Orthorhombic CdBe3SeTe3 from first principles

This crystal was derived from CdHg3SeTe3 (Amm2; itself made from HgTe by substitution) by replacing Hg by Be.

Structure relaxed by r2SCAN in our DFT code. Also run on that structure: G0W0@r2SCAN (VASP). Relaxed separately: PBEsol (VASP) and r2SCAN+SOC (our DFT code).

Computing times, on virtual CPUs of a shared AMD EPYC server
Method | k-points | One run
r2SCAN (our DFT code) | 7×4×4 | 59 s on 1 CPU
r2SCAN (VASP) | 7×4×4 | not given
PBEsol (VASP) | 7×4×4 | not given
r2SCAN+SOC (our DFT code) | 7×4×4 | 1.7 min on 1 CPU
mBEEF (VASP) | 7×4×4 | not given
HSE03 (VASP) | 4×2×2 | not given
HSE06 (VASP) | 4×2×2 | not given
G0W0@r2SCAN (VASP) | 4×2×2 | not given
evGW0@r2SCAN (VASP) | 3×2×2 | not given
One run is the wall time to compute the 8-atom cell from scratch, at fixed geometry with those k-points, plus any analysis of its bands, orbitals and charges, which differs between methods. Semilocal runs correct the energies, forces and stresses of HSE03 (VASP) and HSE06 (VASP) for a coarse k-mesh, and a single run's time leaves them out.

The G0W0@r2SCAN gap is rough, as its basis and k-mesh aren't fully converged.

The crystal is orthorhombic (Amm2). Its primitive cell in POSCAR format:
CdBe3SeTe3
1.0
4.0704 0 0
0 4.0743 5.8247
0 -4.0743 5.8247
Se Cd Te Be
1 1 3 3
Direct
0 0.1483 0.1483
0.5 0.008 0.008
0.5 0.1326 0.5975
0 0.6235 0.6235
0.5 0.5975 0.1326
0 0.483 0.0089
0.5 0.4983 0.4983
0 0.0089 0.483

Cd has 2 Se at 2.61 and 2 Te at 2.74 Å.

Property | r2SCAN | G0W0@r2SCAN | PBEsol | r2SCAN+SOC
Band gap (eV) | 2.23 | 2.99 | 1.74 | 1.99
Formation energy (eV/atom) | −0.531 | n/a | −0.394 | −0.522
Volume per atom (Å³) | 24.15 | n/a | 23.56 | 24.15
Mean static permittivity | n/a | n/a | 9.4 | n/a
Bulk modulus (GPa) | n/a | n/a | 57 | n/a
Harmonic-mean electron mass (m_e) | 0.217 | n/a | 0.196 | 0.217
Harmonic-mean hole mass (m_e) | 0.32 | n/a | 0.29 | 0.29
Long-wavelength refractive index | n/a | n/a | 2.75 | n/a

In r2SCAN the gap is direct; the valence edge is mainly Te p. The self-consistent evGW0@r2SCAN in the program VASP gives a band gap of 3.08 eV.

At 0 K, r2SCAN finds no imaginary vibration at the zone centre.